Relaxed structures: Cu3Ge

In Cu3Ge, one Cu atom in 18 was replaced by Li, Ni or Ag. All runs used one cell of 24 atoms, in which the atoms and the lattice relaxed.

Cu3Ge (P63/mmc), relaxed in HSEsol:
{"group": "P6_3/mmc", "cell": {"a": 5.226, "c": 4.146}, "sites": [["Cu", "6h", 0.1652, 0.3305, 0.25], ["Ge", "2d", "1/3", "2/3", 0.75]]}

Li substituting for Cu in Cu3Ge (P63/mmc), 1 in 18, relaxed in r2SCAN:
24
Lattice="2.6221 -4.5286 -4.1706 -5.2492 0 -4.1737 2.6221 4.5286 -4.1706" pbc="T T T"
Cu 1.309 -0.766 -9.39
Cu -1.294 -0.737 -9.386
Cu 0.006 1.465 -9.386
Cu -1.318 -3.786 -7.302
Ge -2.634 -1.49 -7.298
Li -0.003 -1.464 -7.3
Ge 2.628 -1.49 -7.303
Cu -1.318 0.749 -7.297
Cu 1.312 0.749 -7.304
Cu 3.963 0.756 -7.307
Cu -2.648 3.044 -7.296
Ge -0.003 2.996 -7.3
Ge 0.009 -3.024 -5.205
Cu 2.622 -3.021 -5.213
Cu -3.962 -0.75 -5.208
Cu -1.315 -0.766 -5.21
Cu 1.289 -0.737 -5.215
Ge -2.636 1.505 -5.225
Cu -0.012 1.465 -5.215
Ge 2.622 1.509 -5.213
Cu 1.334 3.778 -5.222
Cu 0.021 -1.485 -3.134
Cu -1.31 0.743 -3.128
Cu 1.281 0.756 -3.12

Li substituting for Cu in Cu3Ge (P63/mmc), 1 in 18, relaxed in PBEsol:
24
Lattice="2.6093 -4.5057 -4.1578 -5.2228 0 -4.1605 2.6093 4.5057 -4.1578" pbc="T T T"
Cu 1.301 -0.762 -9.36
Cu -1.286 -0.735 -9.356
Cu 0.006 1.459 -9.356
Cu -1.311 -3.764 -7.279
Ge -2.619 -1.484 -7.275
Li -0.002 -1.455 -7.278
Ge 2.614 -1.484 -7.28
Cu -1.309 0.744 -7.274
Cu 1.304 0.744 -7.281
Cu 3.943 0.752 -7.284
Cu -2.633 3.028 -7.274
Ge -0.002 2.983 -7.278
Ge 0.008 -3.008 -5.19
Cu 2.609 -3.006 -5.197
Cu -1.306 -0.763 -5.195
Cu -3.941 -0.746 -5.192
Cu 1.281 -0.735 -5.199
Ge -2.622 1.497 -5.208
Cu -0.011 1.459 -5.199
Ge 2.609 1.5 -5.197
Cu 1.327 3.76 -5.206
Cu 0.019 -1.477 -3.124
Cu -1.303 0.742 -3.119
Cu 1.275 0.752 -3.111

Li substituting for Cu in Cu3Ge (P63/mmc), 1 in 18, relaxed in HSE06:
24
Lattice="2.6544 -4.5719 -4.2016 -5.315 0 -4.2054 2.6544 4.5719 -4.2016" pbc="T T T"
Cu -1.318 -0.751 -9.452
Cu 1.329 -0.78 -9.458
Cu 0.003 1.486 -9.456
Cu -1.325 -3.808 -7.354
Ge -2.672 -1.505 -7.353
Li -0.004 -1.478 -7.355
Ge 2.665 -1.505 -7.357
Cu -1.342 0.76 -7.353
Cu 1.335 0.76 -7.357
Cu 4.005 0.763 -7.36
Ge -0.004 3.023 -7.355
Cu -2.683 3.067 -7.349
Cu 2.654 -3.047 -5.252
Cu -1.336 -0.78 -5.252
Cu 1.311 -0.751 -5.258
Ge -2.672 1.517 -5.267
Cu -0.011 1.486 -5.254
Ge 2.654 1.524 -5.252
Cu 1.343 3.81 -5.264
Ge 0.01 -3.054 -5.241
Cu -4.005 -0.762 -5.244
Cu 0.021 -1.505 -3.159
Cu -1.337 0.764 -3.154
Cu 1.303 0.763 -3.145

Ni substituting for Cu in Cu3Ge (P63/mmc), 1 in 18, relaxed in r2SCAN:
24
Lattice="2.6001 -4.5315 -4.1757 -5.1961 0 -4.1731 2.6001 4.5315 -4.1757" pbc="T T T"
Cu -1.278 -0.732 -9.402
Cu 1.278 -0.734 -9.391
Cu -0.004 1.499 -9.398
Cu -1.337 -3.815 -7.305
Ni 0.002 -1.585 -7.306
Ge -2.53 -1.514 -7.309
Ge 2.535 -1.514 -7.303
Cu -1.263 0.74 -7.294
Cu 1.267 0.74 -7.318
Cu 3.892 0.756 -7.321
Cu -2.611 3.039 -7.309
Ge 0.002 3.025 -7.306
Ge -0.001 -2.992 -5.262
Cu 2.6 -3.033 -5.219
Cu -3.907 -0.741 -5.226
Cu -1.273 -0.734 -5.221
Cu 1.283 -0.732 -5.21
Ge -2.594 1.54 -5.175
Cu 0.009 1.499 -5.214
Ge 2.6 1.516 -5.219
Cu 1.312 3.791 -5.21
Cu 0.016 -1.493 -3.128
Cu -1.258 0.717 -3.131
Cu 1.309 0.756 -3.117

Ni substituting for Cu in Cu3Ge (P63/mmc), 1 in 18, relaxed in PBEsol:
24
Lattice="2.5895 -4.5063 -4.1651 -5.1757 0 -4.1631 2.5895 4.5063 -4.1651" pbc="T T T"
Cu -1.275 -0.728 -9.377
Cu 1.274 -0.731 -9.367
Cu -0.005 1.489 -9.375
Cu -1.33 -3.793 -7.287
Ni 0.002 -1.568 -7.288
Ge -2.524 -1.506 -7.291
Ge 2.528 -1.506 -7.284
Cu -1.26 0.737 -7.276
Cu 1.264 0.737 -7.3
Cu 3.875 0.752 -7.303
Cu -2.6 3.023 -7.289
Ge 0.002 3.005 -7.288
Ge -0.002 -2.976 -5.248
Cu 2.59 -3.018 -5.206
Cu -3.891 -0.737 -5.213
Cu -1.271 -0.731 -5.209
Cu 1.279 -0.728 -5.198
Ge -2.584 1.53 -5.162
Cu 0.009 1.489 -5.201
Ge 2.59 1.51 -5.206
Cu 1.306 3.769 -5.197
Cu 0.015 -1.483 -3.121
Cu -1.255 0.713 -3.123
Cu 1.305 0.752 -3.11

Ni substituting for Cu in Cu3Ge (P63/mmc), 1 in 18, relaxed in HSE06:
24
Lattice="2.6226 -4.5843 -4.2095 -5.2386 0 -4.2054 2.6226 4.5843 -4.2095" pbc="T T T"
Cu -1.291 -0.739 -9.48
Cu 1.294 -0.741 -9.467
Cu -0.004 1.527 -9.476
Cu -1.345 -3.869 -7.365
Ni 0.004 -1.634 -7.364
Ge -2.525 -1.536 -7.368
Ge 2.533 -1.536 -7.361
Cu -1.275 0.752 -7.351
Cu 1.282 0.752 -7.377
Cu 3.913 0.772 -7.384
Cu -2.637 3.067 -7.369
Ge 0.004 3.055 -7.364
Cu 2.623 -3.057 -5.262
Ge -0.003 -3.015 -5.317
Cu -3.93 -0.75 -5.27
Cu -1.287 -0.741 -5.262
Cu 0.011 1.527 -5.252
Ge 2.623 1.534 -5.262
Cu 1.299 -0.739 -5.249
Ge -2.612 1.569 -5.202
Cu 1.315 3.834 -5.25
Cu 0.022 -1.518 -3.15
Cu -1.27 0.716 -3.154
Cu 1.333 0.772 -3.139

Ag substituting for Cu in Cu3Ge (P63/mmc), 1 in 18, relaxed in r2SCAN:
24
Lattice="2.6468 -4.5597 -4.2009 -5.2941 0 -4.2012 2.6468 4.5597 -4.2009" pbc="T T T"
Cu -1.338 -0.722 -9.495
Cu 1.356 -0.744 -9.495
Cu 0.019 1.481 -9.449
Cu -1.363 -3.839 -7.367
Ag 0 -1.469 -7.352
Ge 2.721 -1.532 -7.364
Cu 4.006 0.747 -7.353
Cu -1.343 0.812 -7.368
Ge 0 3.045 -7.352
Ge -2.721 -1.532 -7.34
Cu 1.342 0.812 -7.335
Cu -2.638 3.06 -7.346
Cu 2.647 -3.049 -5.251
Cu -4.009 -0.764 -5.251
Ge -2.665 1.471 -5.302
Cu -0.019 1.481 -5.254
Ge 2.647 1.532 -5.251
Cu 1.362 3.796 -5.251
Ge 0.017 -3.089 -5.2
Cu -1.357 -0.744 -5.209
Cu 1.337 -0.722 -5.208
Cu -0.009 -1.5 -3.157
Cu -1.285 0.721 -3.136
Cu 1.287 0.747 -3.15

Ag substituting for Cu in Cu3Ge (P63/mmc), 1 in 18, relaxed in PBEsol:
24
Lattice="2.6321 -4.5335 -4.1909 -5.2646 0 -4.1911 2.6321 4.5335 -4.1909" pbc="T T T"
Cu -1.328 -0.719 -9.471
Cu 1.343 -0.74 -9.471
Cu 0.017 1.476 -9.427
Cu -1.355 -3.816 -7.348
Ge -2.701 -1.521 -7.323
Ag 0 -1.469 -7.334
Ge 2.701 -1.521 -7.346
Cu 3.982 0.743 -7.335
Cu -1.332 0.803 -7.35
Cu 1.332 0.803 -7.319
Cu -2.623 3.043 -7.331
Ge 0 3.029 -7.334
Ge -2.649 1.465 -5.288
Ge 0.016 -3.068 -5.189
Cu 2.632 -3.032 -5.239
Cu -3.985 -0.758 -5.239
Cu -1.343 -0.74 -5.197
Cu 1.328 -0.719 -5.197
Cu -0.018 1.476 -5.242
Ge 2.632 1.521 -5.239
Cu 1.352 3.775 -5.239
Cu -0.009 -1.491 -3.147
Cu -1.278 0.718 -3.129
Cu 1.282 0.743 -3.143

Ag substituting for Cu in Cu3Ge (P63/mmc), 1 in 18, relaxed in HSEsol:
24
Lattice="2.6392 -4.5465 -4.1791 -5.2796 0 -4.1799 2.6392 4.5465 -4.1791" pbc="T T T"
Cu -1.341 -0.725 -9.441
Cu 1.353 -0.746 -9.441
Cu 0.017 1.487 -9.399
Cu -1.353 -3.818 -7.325
Ge -2.712 -1.529 -7.303
Ag -0.001 -1.474 -7.314
Ge 2.71 -1.529 -7.325
Cu 3.983 0.746 -7.313
Cu -1.341 0.806 -7.328
Cu 1.339 0.806 -7.3
Cu -2.628 3.045 -7.308
Ge -0.001 3.042 -7.314
Ge -2.659 1.467 -5.271
Ge 0.018 -3.08 -5.177
Cu 2.639 -3.034 -5.224
Cu -3.991 -0.765 -5.224
Cu -1.355 -0.746 -5.187
Cu 1.339 -0.725 -5.187
Cu -0.018 1.487 -5.229
Ge 2.639 1.532 -5.224
Cu 1.351 3.781 -5.225
Cu -0.012 -1.501 -3.141
Cu -1.288 0.728 -3.123
Cu 1.295 0.746 -3.135

Ag substituting for Cu in Cu3Ge (P63/mmc), 1 in 18, relaxed in HSE06:
24
Lattice="2.6758 -4.6068 -4.2323 -5.3523 0 -4.2328 2.6758 4.6068 -4.2323" pbc="T T T"
Cu 1.375 -0.756 -9.561
Cu -1.361 -0.734 -9.561
Cu 0.018 1.506 -9.519
Cu -1.37 -3.869 -7.419
Ge -2.75 -1.551 -7.395
Ge 2.749 -1.551 -7.418
Ag 0 -1.489 -7.407
Cu -1.361 0.819 -7.421
Cu 1.36 0.819 -7.393
Cu 4.039 0.755 -7.406
Cu -2.665 3.086 -7.4
Ge 0 3.081 -7.407
Cu 2.676 -3.075 -5.29
Cu -4.046 -0.778 -5.29
Cu -1.376 -0.756 -5.252
Cu 1.36 -0.734 -5.253
Ge -2.697 1.486 -5.338
Cu -0.019 1.506 -5.295
Ge 2.676 1.554 -5.29
Cu 1.369 3.829 -5.291
Ge 0.02 -3.121 -5.244
Cu -0.012 -1.521 -3.182
Cu -1.307 0.738 -3.162
Cu 1.313 0.755 -3.175
